Crystal record: NbRuAu (Cmcm)

The starting structure is a calculated one from the Alexandria database (agm005675720).

Structure relaxed by r2SCAN in our DFT code. Also run on that structure: the hybrid HSE06 (our DFT code). Relaxed separately: PBEsol (our DFT code) and the machine-learned potential MACE-MPA-0.

Computing times, on virtual CPUs of a shared Intel Xeon server
Method | k-points | One run
r2SCAN (our DFT code) | 13×9×13 | 2.8 min on 2 CPUs
r2SCAN (VASP) | 13×9×13 | not given
PBEsol (our DFT code) | 13×9×13 | 1.8 min on 2 CPUs
r2SCAN+SOC (our DFT code) | 13×9×13 | 3.1 min on 4 CPUs
MS-B86bl (VASP) | 13×9×13 | not given
HSE06 (our DFT code) | 12×9×12 | 2 min on 16 CPUs
MACE-MPA-0 | n/a | under 1 s on 1 CPU
One run is the wall time to compute the 6-atom cell from scratch, at fixed geometry with those k-points, plus any analysis of its bands, orbitals and charges, which differs between methods.

HSE06 tends to make a metal's bands too wide and its moments too large, so a GGA is often nearer to measurement. The density of states is a broadened average over interpolated bands, and can be 20% or more from the value at the Fermi level itself.

{"space_group": "Cmcm (No. 63)", "abc_angstrom": [3.088, 14.446, 4.39], "angles": [90, 90, 90], "sites": [["Nb", "4c", 0, 0.09, 0.75], ["Ru", "4c", 0, 0.5627, 0.25], ["Au", "4c", 0, 0.2274, 0.25]]}

Property | r2SCAN | HSE06 | PBEsol | MACE-MPA-0
Formation energy (eV/atom) | −0.187 | n/a | −0.158 | −0.112
Volume per atom (Å³) | 16.32 | n/a | 15.96 | 16.64
Bulk modulus (GPa) | n/a | n/a | 219 | 179
Density of states at E_F (states/eV per atom) | 0.44 | 0.33 | 0.50 | n/a
Shear modulus (GPa) | n/a | n/a | 70 | 50
Debye temperature from elasticity (K) | n/a | n/a | 303 | 257
Highest phonon at Γ (cm⁻¹) | n/a | n/a | 226 | 189

It has no band gap in r2SCAN, and the states at the Fermi level are mainly Nb d and Ru d. It has none in HSE06 either.

At 0 K, PBEsol finds no imaginary vibration at the zone centre.